Relaxed structures: Al3Ni2

A uniaxial stress strained Al3Ni2 along [11-20]. Positive strain is tensile. The atoms and the rest of the lattice relaxed, so that the only stress is the imposed one.

Al3Ni2 (P-3m1), -1% uniaxial strain along [11-20], relaxed in r2SCAN (our DFT code):
{"group": "C2/m", "cell": {"a": 6.961, "b": 3.966, "c": 4.87, "beta": 90.01}, "sites": [["Al", "2a", 0, 0, 0], ["Al", "4i", 0.1657, 0.5, 0.3516], ["Ni", "4i", 0.167, 0.5, 0.8538]]}

Al3Ni2 (P-3m1), -1% uniaxial strain along [11-20], relaxed in PBEsol (our DFT code):
{"group": "C2/m", "cell": {"a": 6.957, "b": 3.963, "c": 4.867, "beta": 90.02}, "sites": [["Al", "2a", 0, 0, 0], ["Al", "4i", 0.1657, 0.5, 0.3522], ["Ni", "4i", 0.167, 0.5, 0.8543]]}

Al3Ni2 (P-3m1), -1% uniaxial strain along [11-20], relaxed in mBEEF (VASP):
{"group": "C2/m", "cell": {"a": 6.93, "b": 3.948, "c": 4.857, "beta": 90.0}, "sites": [["Al", "2a", 0, 0, 0], ["Al", "4i", 0.1657, 0.5, 0.648], ["Ni", "4i", 0.1672, 0.5, 0.1462]]}

Al3Ni2 (P-3m1), -1% uniaxial strain along [11-20], relaxed in HISS (our DFT code):
{"group": "C2/m", "cell": {"a": 6.924, "b": 3.944, "c": 4.863, "beta": 90.05}, "sites": [["Al", "2a", 0, 0, 0], ["Al", "4i", 0.1658, 0.5, 0.6493], ["Ni", "4i", 0.1669, 0.5, 0.1455]]}

Al3Ni2 (P-3m1), -1% uniaxial strain along [11-20], relaxed in HSE06 (our DFT code):
{"group": "C2/m", "cell": {"a": 6.952, "b": 3.96, "c": 4.881, "beta": 90.04}, "sites": [["Al", "2a", 0, 0, 0], ["Al", "4i", 0.1658, 0.5, 0.6486], ["Ni", "4i", 0.1669, 0.5, 0.1458]]}

Al3Ni2 (P-3m1), -1% uniaxial strain along [11-20], relaxed in LDA (CP2K):
{"group": "C2/m", "cell": {"a": 6.865, "b": 3.91, "c": 4.803, "beta": 90.02}, "sites": [["Al", "2a", 0, 0, 0], ["Al", "4i", 0.1656, 0.5, 0.3533], ["Ni", "4i", 0.167, 0.5, 0.8546]]}

Al3Ni2 (P-3m1), -2% uniaxial strain along [11-20], relaxed in r2SCAN (our DFT code):
{"group": "C2/m", "cell": {"a": 6.985, "b": 3.926, "c": 4.877, "beta": 90.04}, "sites": [["Al", "2a", 0, 0, 0], ["Al", "4i", 0.1648, 0.5, 0.3516], ["Ni", "4i", 0.1673, 0.5, 0.8535]]}

Al3Ni2 (P-3m1), -2% uniaxial strain along [11-20], relaxed in PBEsol (our DFT code):
{"group": "C2/m", "cell": {"a": 6.983, "b": 3.923, "c": 4.874, "beta": 90.04}, "sites": [["Al", "2a", 0, 0, 0], ["Al", "4i", 0.1646, 0.5, 0.3522], ["Ni", "4i", 0.1674, 0.5, 0.8541]]}

Al3Ni2 (P-3m1), -2% uniaxial strain along [11-20], relaxed in mBEEF (VASP):
{"group": "C2/m", "cell": {"a": 6.954, "b": 3.909, "c": 4.866, "beta": 90.0}, "sites": [["Al", "2a", 0, 0, 0], ["Al", "4i", 0.1646, 0.5, 0.3521], ["Ni", "4i", 0.1677, 0.5, 0.8535]]}

Al3Ni2 (P-3m1), -2% uniaxial strain along [11-20], relaxed in HISS (our DFT code):
{"group": "C2/m", "cell": {"a": 6.947, "b": 3.904, "c": 4.871, "beta": 90.08}, "sites": [["Al", "2a", 0, 0, 0], ["Al", "4i", 0.1649, 0.5, 0.6492], ["Ni", "4i", 0.167, 0.5, 0.1457]]}

Al3Ni2 (P-3m1), -2% uniaxial strain along [11-20], relaxed in HSE06 (our DFT code):
{"group": "C2/m", "cell": {"a": 6.976, "b": 3.92, "c": 4.888, "beta": 90.06}, "sites": [["Al", "2a", 0, 0, 0], ["Al", "4i", 0.1648, 0.5, 0.6486], ["Ni", "4i", 0.1672, 0.5, 0.1461]]}

Al3Ni2 (P-3m1), -2% uniaxial strain along [11-20], relaxed in LDA (CP2K):
{"group": "C2/m", "cell": {"a": 6.891, "b": 3.871, "c": 4.81, "beta": 90.06}, "sites": [["Al", "2a", 0, 0, 0], ["Al", "4i", 0.1645, 0.5, 0.3533], ["Ni", "4i", 0.1674, 0.5, 0.8543]]}

Al3Ni2 (P-3m1), -3% uniaxial strain along [11-20], relaxed in r2SCAN (our DFT code):
{"group": "C2/m", "cell": {"a": 7.01, "b": 3.886, "c": 4.885, "beta": 90.08}, "sites": [["Al", "2a", 0, 0, 0], ["Al", "4i", 0.1637, 0.5, 0.3517], ["Ni", "4i", 0.1676, 0.5, 0.8532]]}

Al3Ni2 (P-3m1), -3% uniaxial strain along [11-20], relaxed in PBEsol (our DFT code):
{"group": "C2/m", "cell": {"a": 7.01, "b": 3.883, "c": 4.882, "beta": 90.08}, "sites": [["Al", "2a", 0, 0, 0], ["Al", "4i", 0.1635, 0.5, 0.3523], ["Ni", "4i", 0.1678, 0.5, 0.8537]]}

Al3Ni2 (P-3m1), -3% uniaxial strain along [11-20], relaxed in mBEEF (VASP):
{"group": "C2/m", "cell": {"a": 6.979, "b": 3.869, "c": 4.875, "beta": 90.01}, "sites": [["Al", "2a", 0, 0, 0], ["Al", "4i", 0.1636, 0.5, 0.3522], ["Ni", "4i", 0.1681, 0.5, 0.8532]]}

Al3Ni2 (P-3m1), -3% uniaxial strain along [11-20], relaxed in HISS (our DFT code):
{"group": "C2/m", "cell": {"a": 6.971, "b": 3.864, "c": 4.879, "beta": 90.08}, "sites": [["Al", "2a", 0, 0, 0], ["Al", "4i", 0.164, 0.5, 0.6492], ["Ni", "4i", 0.1672, 0.5, 0.146]]}

Al3Ni2 (P-3m1), -3% uniaxial strain along [11-20], relaxed in HSE06 (our DFT code):
{"group": "C2/m", "cell": {"a": 7.001, "b": 3.88, "c": 4.896, "beta": 90.05}, "sites": [["Al", "2a", 0, 0, 0], ["Al", "4i", 0.1639, 0.5, 0.6486], ["Ni", "4i", 0.1674, 0.5, 0.1464]]}

Al3Ni2 (P-3m1), -3% uniaxial strain along [11-20], relaxed in LDA (CP2K):
{"group": "C2/m", "cell": {"a": 6.919, "b": 3.831, "c": 4.818, "beta": 90.1}, "sites": [["Al", "2a", 0, 0, 0], ["Al", "4i", 0.1633, 0.5, 0.3534], ["Ni", "4i", 0.1678, 0.5, 0.8539]]}

Al3Ni2 (P-3m1), -3% uniaxial strain along [11-20], other dimensions held, relaxed in r2SCAN (our DFT code):
{"group": "C2/m", "cell": {"a": 6.939, "b": 3.886, "c": 4.863, "beta": 90.0}, "sites": [["Al", "2a", 0, 0, 0], ["Al", "4i", 0.1644, 0.5, 0.3519], ["Ni", "4i", 0.1674, 0.5, 0.8531]]}

Al3Ni2 (P-3m1), -3% uniaxial strain along [11-20], other dimensions held, relaxed in PBEsol (our DFT code):
{"group": "C2/m", "cell": {"a": 6.933, "b": 3.883, "c": 4.86, "beta": 90.0}, "sites": [["Al", "2a", 0, 0, 0], ["Al", "4i", 0.1642, 0.5, 0.3525], ["Ni", "4i", 0.1676, 0.5, 0.8536]]}

Al3Ni2 (P-3m1), -3% uniaxial strain along [11-20], other dimensions held, relaxed in mBEEF (VASP):
{"group": "C2/m", "cell": {"a": 6.908, "b": 3.869, "c": 4.85, "beta": 90.0}, "sites": [["Al", "2a", 0, 0, 0], ["Al", "4i", 0.1642, 0.5, 0.3523], ["Ni", "4i", 0.1681, 0.5, 0.8529]]}

Al3Ni2 (P-3m1), -3% uniaxial strain along [11-20], other dimensions held, relaxed in HISS (our DFT code):
{"group": "C2/m", "cell": {"a": 6.9, "b": 3.864, "c": 4.856, "beta": 90.0}, "sites": [["Al", "2a", 0, 0, 0], ["Al", "4i", 0.1646, 0.5, 0.3511], ["Ni", "4i", 0.1671, 0.5, 0.8538]]}

Al3Ni2 (P-3m1), -3% uniaxial strain along [11-20], other dimensions held, relaxed in HSE06 (our DFT code):
{"group": "C2/m", "cell": {"a": 6.929, "b": 3.88, "c": 4.873, "beta": 90.0}, "sites": [["Al", "2a", 0, 0, 0], ["Al", "4i", 0.1645, 0.5, 0.3517], ["Ni", "4i", 0.1672, 0.5, 0.8534]]}

Al3Ni2 (P-3m1), -3% uniaxial strain along [11-20], other dimensions held, relaxed in LDA (CP2K):
{"group": "C2/m", "cell": {"a": 6.841, "b": 3.831, "c": 4.796, "beta": 90.0}, "sites": [["Al", "2a", 0, 0, 0], ["Al", "4i", 0.1641, 0.5, 0.3536], ["Ni", "4i", 0.1675, 0.5, 0.8537]]}
